Relaxed structures: HfZrPdPtSi2

Biaxial strain was applied to HfZrPdPtSi2 in the (010) plane. Positive strain is tensile. Indices refer to the conventional cell of the ordered crystal (Pmc21). The atoms and the rest of the lattice relaxed, so that the only stress is the imposed one.

HfZrPdPtSi2 (Pmc21), -0.8% biaxial strain in the (010) plane, relaxed in PBEsol (VASP):
{"group": "Pmc2_1", "cell": {"a": 3.835, "b": 7.577, "c": 6.499}, "sites": [["Hf", "2a", 0, 0.0722, 0.5275], ["Pd", "2a", 0, 0.3107, 0.1438], ["Pt", "2b", 0.5, 0.1839, 0.8557], ["Si", "2a", 0, 0.3735, 0.7614], ["Si", "2b", 0.5, 0.127, 0.2383], ["Zr", "2b", 0.5, 0.4283, 0.4732]]}

HfZrPdPtSi2 (Pmc21), +0.8% biaxial strain in the (010) plane, relaxed in PBEsol (VASP):
{"group": "Pmc2_1", "cell": {"a": 3.897, "b": 7.492, "c": 6.604}, "sites": [["Hf", "2a", 0, 0.0708, 0.5251], ["Pd", "2a", 0, 0.3096, 0.1438], ["Pt", "2b", 0.5, 0.1854, 0.8563], ["Si", "2a", 0, 0.3727, 0.7614], ["Si", "2b", 0.5, 0.1274, 0.2382], ["Zr", "2b", 0.5, 0.4291, 0.4753]]}

HfZrPdPtSi2 (Pmc21), +1.6% biaxial strain in the (010) plane, relaxed in PBEsol (VASP):
{"group": "Pmc2_1", "cell": {"a": 3.928, "b": 7.451, "c": 6.656}, "sites": [["Hf", "2a", 0, 0.07, 0.5237], ["Pd", "2a", 0, 0.3092, 0.1437], ["Pt", "2b", 0.5, 0.186, 0.8566], ["Si", "2a", 0, 0.3722, 0.7613], ["Si", "2b", 0.5, 0.1278, 0.2383], ["Zr", "2b", 0.5, 0.4296, 0.4764]]}

HfZrPdPtSi2 (Pmc21), +1.6% biaxial strain in the (010) plane, other dimensions held, relaxed in PBEsol (VASP):
{"group": "Pmc2_1", "cell": {"a": 3.928, "b": 7.533, "c": 6.656}, "sites": [["Hf", "2a", 0, 0.0702, 0.5247], ["Pd", "2a", 0, 0.3095, 0.1436], ["Pt", "2b", 0.5, 0.1853, 0.8564], ["Si", "2a", 0, 0.372, 0.7615], ["Si", "2b", 0.5, 0.1276, 0.2382], ["Zr", "2b", 0.5, 0.4294, 0.4756]]}
